PbCu2 (I4/mmm)

This crystal was built from MgCu2 (I4/mmm; itself made from Cu by substitution) by replacing Mg by Pb.

VASP relaxed the cell in r2SCAN, with PBE PAW potentials (Cu, Pb_d), a 500 eV cutoff, Gaussian smearing of 0.1 eV. A copy was also relaxed with PBE (Quantum ESPRESSO) and the machine-learned potential PET-OMat-S.

Computing times, on virtual CPUs of a shared server
Method | k-points | One run
r2SCAN (VASP) | 13×13×13 | not given
r2SCAN (GPAW) | 13×13×13 | 3.4 min on 6 CPUs
PBE (Quantum ESPRESSO) | 13×13×13 | not given
r2SCAN+D3(BJ) (VASP) | 13×13×13 | not given
PET-OMat-S | n/a | under 1 s on 1 CPU
One run is the wall time to compute the 3-atom cell from scratch, at fixed geometry with those k-points, plus any analysis of its bands, orbitals and charges, which differs between methods.

A machine-learned potential finds that this structure, once disturbed, distorts and gains at least 79 meV per atom. The density of states is a broadened average over interpolated bands, and can be 20% or more from the value at the Fermi level itself. The Fermi velocity is from interpolated bands, which at times puts it 10 to 20% too low.

The crystal is tetragonal (I4/mmm). Its primitive cell in fractional coordinates:
a, b, c = 3.275, 3.275, 5.379 Å; α, β, γ = 107.73°, 72.27°, 90°
Pb 0 0 0
Cu 0.7018 0.2982 0.5964
Cu 0.2982 0.7018 0.4036

At 0 K, PET-OMat-S finds it unstable, with imaginary vibration in a supercell of 24 atoms (down to 66i cm⁻¹). In r2SCAN it is unstable against its elements.

Formation energy (eV/atom): r2SCAN gives 0.299, PBE gives 0.268, PET-OMat-S gives 0.239
Volume per atom (Å³): r2SCAN gives 17.36, PBE gives 17.95, PET-OMat-S gives 17.84
Bulk modulus (GPa): PET-OMat-S gives 74
Density of states at E_F (states/eV per atom): r2SCAN gives 0.39, PBE gives 0.40
Mean Fermi velocity (10⁵ m/s): r2SCAN gives 9.6, PBE gives 9.3

It has no band gap in r2SCAN.